Relaxed structures: RbBeCl3

A uniaxial stress strained RbBeCl3 along [001]. Positive strain is tensile. Indices refer to the conventional cell of the ordered crystal (Cmc21). The atoms and the rest of the lattice relaxed, so that the only stress is the imposed one.

RbBeCl3 (Cmc21), relaxed in r2SCAN+D3(BJ):
{"group": "Cmc2_1", "cell": {"a": 6.873, "b": 12.951, "c": 5.732}, "sites": [["Be", "4a", 0, 0.4258, 0.5892], ["Cl", "4a", 0, 0.4259, 0.9593], ["Cl", "8b", 0.246, 0.3573, 0.4976], ["Rb", "4a", 0, 0.1345, 0.4941]]}

RbBeCl3 (Cmc21), +0.8% uniaxial strain along [001], relaxed in r2SCAN (doubtful: two programs disagree under PBEsol):
{"group": "Cmc2_1", "cell": {"a": 6.911, "b": 13.534, "c": 5.805}, "sites": [["Be", "4a", 0, 0.426, 0.5863], ["Cl", "4a", 0, 0.4324, 0.9535], ["Cl", "8b", 0.2436, 0.358, 0.5007], ["Rb", "4a", 0, 0.1424, 0.4965]]}

RbBeCl3 (Cmc21), +0.8% uniaxial strain along [001], relaxed in PBEsol (doubtful: two programs disagree under PBEsol):
{"group": "Cmc2_1", "cell": {"a": 6.852, "b": 13.763, "c": 5.729}, "sites": [["Be", "4a", 0, 0.4263, 0.5862], ["Cl", "4a", 0, 0.435, 0.9537], ["Cl", "8b", 0.2438, 0.3579, 0.5009], ["Rb", "4a", 0, 0.149, 0.496]]}

RbBeCl3 (Cmc21), +1.6% uniaxial strain along [001], relaxed in r2SCAN (doubtful: two programs disagree under PBEsol):
{"group": "Cmc2_1", "cell": {"a": 6.898, "b": 13.49, "c": 5.851}, "sites": [["Be", "4a", 0, 0.4261, 0.5859], ["Cl", "4a", 0, 0.4322, 0.9518], ["Cl", "8b", 0.2441, 0.3579, 0.5015], ["Rb", "4a", 0, 0.1417, 0.4969]]}

RbBeCl3 (Cmc21), +1.6% uniaxial strain along [001], relaxed in PBEsol (doubtful: two programs disagree under PBEsol):
{"group": "Cmc2_1", "cell": {"a": 6.838, "b": 13.719, "c": 5.774}, "sites": [["Be", "4a", 0, 0.4263, 0.5859], ["Cl", "4a", 0, 0.4349, 0.9518], ["Cl", "8b", 0.2444, 0.3578, 0.5018], ["Rb", "4a", 0, 0.1484, 0.4964]]}

RbBeCl3 (Cmc21), +2.4% uniaxial strain along [001], relaxed in r2SCAN:
{"group": "Cmc2_1", "cell": {"a": 6.886, "b": 13.448, "c": 5.898}, "sites": [["Be", "4a", 0, 0.4261, 0.5854], ["Cl", "4a", 0, 0.4321, 0.95], ["Cl", "8b", 0.2446, 0.3578, 0.5024], ["Rb", "4a", 0, 0.1411, 0.4974]]}

RbBeCl3 (Cmc21), +2.4% uniaxial strain along [001], relaxed in PBEsol:
{"group": "Cmc2_1", "cell": {"a": 6.825, "b": 13.674, "c": 5.82}, "sites": [["Be", "4a", 0, 0.4263, 0.5857], ["Cl", "4a", 0, 0.4348, 0.9499], ["Cl", "8b", 0.2449, 0.3576, 0.5027], ["Rb", "4a", 0, 0.1477, 0.4967]]}

RbBeCl3 (Cmc21), +2.4% uniaxial strain along [001], relaxed in r2SCAN+D3(BJ):
{"group": "Cmc2_1", "cell": {"a": 6.837, "b": 12.86, "c": 5.869}, "sites": [["Be", "4a", 0, 0.4261, 0.5879], ["Cl", "4a", 0, 0.4257, 0.954], ["Cl", "8b", 0.2473, 0.3572, 0.5001], ["Rb", "4a", 0, 0.133, 0.4956]]}

RbBeCl3 (Cmc21), +2.4% uniaxial strain along [001], other dimensions held, relaxed in r2SCAN (doubtful: two programs disagree under PBEsol):
{"group": "Cmc2_1", "cell": {"a": 6.925, "b": 13.583, "c": 5.898}, "sites": [["Be", "4a", 0, 0.4262, 0.585], ["Cl", "4a", 0, 0.4335, 0.9493], ["Cl", "8b", 0.2433, 0.358, 0.5029], ["Rb", "4a", 0, 0.1431, 0.4975]]}

RbBeCl3 (Cmc21), +2.4% uniaxial strain along [001], other dimensions held, relaxed in PBEsol (doubtful: two programs disagree under PBEsol):
{"group": "Cmc2_1", "cell": {"a": 6.867, "b": 13.812, "c": 5.82}, "sites": [["Be", "4a", 0, 0.4264, 0.5852], ["Cl", "4a", 0, 0.4361, 0.9491], ["Cl", "8b", 0.2435, 0.3579, 0.5033], ["Rb", "4a", 0, 0.1497, 0.4969]]}
